Relaxed structures: Pb2ZrTiO6

In Pb2ZrTiO6, a fraction x of the Pb atoms was replaced by Ge. Every composition used one cell of 10 atoms with 2 of these sites, and the atoms and the lattice relaxed.

Pb2ZrTiO6 (I4mm), relaxed in rSCAN (VASP):
{"group": "I4mm", "cell": {"a": 5.666, "c": 8.382}, "sites": [["O", "2a", 0, 0, 0.0164], ["O", "2a", 0, 0, 0.4993], ["O", "8c", 0.2429, 0.2429, 0.2451], ["Pb", "4b", 0, 0.5, 0.063], ["Ti", "2a", 0, 0, 0.2826], ["Zr", "2a", 0, 0, 0.7855]]}

Ge2ZrTiO6 (I4mm), unstable to distortion according to a learned potential, relaxed in PBE (VASP):
{"group": "I4mm", "cell": {"a": 5.437, "c": 9.5}, "sites": [["Ge", "4b", 0, 0.5, 0.1053], ["O", "2a", 0, 0, 0.0082], ["O", "2a", 0, 0, 0.4665], ["O", "8c", 0.2479, 0.2479, 0.2268], ["Ti", "2a", 0, 0, 0.2866], ["Zr", "2a", 0, 0, 0.811]]}

Ge2ZrTiO6 (I4mm), unstable to distortion according to a learned potential, relaxed in rSCAN (VASP):
{"group": "I4mm", "cell": {"a": 5.408, "c": 9.128}, "sites": [["Ge", "4b", 0, 0.5, 0.1024], ["O", "2a", 0, 0, 0.0155], ["O", "2a", 0, 0, 0.4722], ["O", "8c", 0.2481, 0.2481, 0.2256], ["Ti", "2a", 0, 0, 0.2843], ["Zr", "2a", 0, 0, 0.811]]}
